Relaxed structures from a DFT study of 3C-SiC (F-43m) with Al on 6.25% of the C sites (3.0×10²¹ cm⁻³); periodic array of neutral dopants, at the undoped r2SCAN lattice

They can include metastable forms, forms that only their symmetry keeps from distorting, and reference structures, such as a clean host or a free molecule. Many lattices were held, and may come from another functional.

A doped cell (AlSi16C15, net moment 0.9 μB), relaxed in r2SCAN on the undoped crystal's lattice:
{"group": "I-43m", "cell": {"a": 8.713}, "sites": [["Al", "2a", 0, 0, 0], ["C", "6b", 0, 0, 0.5], ["C", "24g", 0.0008, 0.2561, 0.2561], ["Si", "8c", 0.1456, 0.1456, 0.8544], ["Si", "24g", 0.1223, 0.1223, 0.3755]]}
